Crystal record: Zr3TiC2Ga2 (P3m1)

Zr3TiC2Ga2 was modelled from Zr3TiC2Sn2 (P3m1) by replacing Sn by Ga.

The geometry is from r2SCAN (500 eV cutoff) under symmetry constraints. Values from the hybrid HISS+SOC and PBEsol follow a separate relaxation.

Computing times, on virtual CPUs of a shared AMD EPYC server
Method | k-points | One run
r2SCAN | 13×13×3 | 68 s on 1 CPU
PBEsol | 13×13×3 | 37 s on 1 CPU
r2SCAN (second run) | 13×13×3 | 38 s on 1 CPU
HISS+SOC | 11×11×3 | 3 min on 16 CPUs
PBEsol+DMFT (w2dynamics) | 12×12×2 | not given
One run is the wall time to compute the 8-atom cell from scratch, at fixed geometry with those k-points, plus any analysis of its bands, orbitals and charges, which differs between methods. DMFT's k-points and times are for primitive cells, which can have fewer atoms, and one run covers its bands and all the iterations of its loop.

The formation energy's elemental references include diamond-cubic C. HISS+SOC tends to make a metal's bands too wide and its moments too large, so a GGA is often nearer to measurement. HISS is a doubly range-separated hybrid on PBE, with exact exchange only at middle range. The density of states is a broadened average over interpolated bands, and can be 20% or more from the value at the Fermi level itself.

The crystal is trigonal (P3m1). Its primitive cell in JSON:
{"lattice_angstrom": [[1.6361, 0.0, 2.8337], [1.6361, 0.0, -2.8337], [0.0, 13.9711, 0.0]], "species": ["C", "C", "Ti", "Zr", "Zr", "Zr", "Ga", "Ga"], "fractional": [[0.6667, 0.3333, 0.4253], [0.6667, 0.3333, 0.9112], [0.3333, 0.6667, 0.835], [0.0, 0.0, 0.0049], [0.0, 0.0, 0.3343], [0.3333, 0.6667, 0.5174], [0.0, 0.0, 0.6816], [0.3333, 0.6667, 0.1692]]}

At 0 K, PBEsol finds no imaginary vibration at the zone centre, though the machine-learned potential PET-MAD-S 1.6 finds it unstable, with imaginary vibration in a supercell of 32 atoms (down to 46i cm⁻¹).

Property | r2SCAN | HISS+SOC | PBEsol
Formation energy (eV/atom) | −0.837 | n/a | −0.781
Volume per atom (Å³) | 16.19 | 15.94 | 15.82
Bulk modulus (GPa) | 137 | n/a | 138
Density of states at E_F (states/eV per atom) | 0.33 | 0.23 | 0.36
Shear modulus (GPa) | 97 | n/a | 97

It has no band gap in r2SCAN, and the states at the Fermi level are mainly Zr d and Ti d. It has none in HISS+SOC either. Dynamical mean-field theory (PBEsol+DMFT in w2dynamics; U = 3.7 eV and J = 0.57 eV on Ti d) describes the paramagnet at 600 K. Such results depend on U and J. The paramagnet is a Fermi liquid. It has a mass enhancement of 1.0 and no large unscreened d moment.